Computed properties of CaC2N2SeS (P-1)

This crystal was modelled from CaC2N2S2 (C2/c) by replacing 50% of the S by Se in an ordered pattern.

HSE06: hybrid DFT (our DFT code), gave the structure
r2SCAN: meta-GGA DFT (our DFT code), relaxed for itself
r2SCAN+SOC: meta-GGA DFT (our DFT code), relaxed for itself

Computing times, on virtual CPUs of a shared AMD EPYC server
Method | k-points | One run
HSE06 (our DFT code) | 3×3×2 | 99 s on 1 CPU
r2SCAN (our DFT code) | 5×5×3 | 2 min on 1 CPU
r2SCAN+SOC (our DFT code) | 5×5×3 | 2.5 min on 2 CPUs
HLE17 (VASP) | 5×5×3 | not given
M08-SO (VASP) | 3×3×2 | not given
One run is the wall time to compute the 14-atom cell from scratch, at fixed geometry with those k-points, plus any analysis of its bands, orbitals and charges, which differs between methods. Semilocal runs correct the energies, forces and stresses of HSE06 (our DFT code) for a coarse k-mesh, and a single run's time leaves them out.

A machine-learned potential finds that this structure, once disturbed, distorts and gains at least 25 meV per atom. The formation energy's elemental references include diamond-cubic C and the S8 molecule. The HSE06 k-mesh is coarse, which can put its gap about 0.05 eV off.

Property | Method and value
Band gap (eV) | HSE06 gives 4.13, r2SCAN gives 3.50, r2SCAN+SOC gives 3.49
Formation energy (eV/atom) | HSE06 gives −0.359, r2SCAN gives −0.476, r2SCAN+SOC gives −0.475
Volume per atom (Å³) | HSE06 gives 18.98, r2SCAN gives 18.20, r2SCAN+SOC gives 18.20

In HSE06 the gap is indirect. M08-SO typically makes a semiconductor's gap 1.7 eV too wide. The hybrid M08-SO in the program VASP disagrees on the band gap, giving 6.38 eV.

At 0 K, HSE06 finds no imaginary vibration at the zone centre.

Triclinic, P-1 (No. 2), with a = 6.183 Å, b = 6.239 Å, c = 7.832 Å, α = 90.2°, β = 91.0°, γ = 118.4°
C 2i (0.469, 0.247, 0.101), 2i (0.234, 0.463, 0.397)
N 2i (0.263, 0.154, 0.051), 2i (0.139, 0.262, 0.444)
Se 2i (0.374, 0.768, 0.325)
S 2i (0.750, 0.367, 0.172)
Ca 2i (0.081, 0.105, 0.754)

Ca has 4 N at 2.52 to 2.58 Å.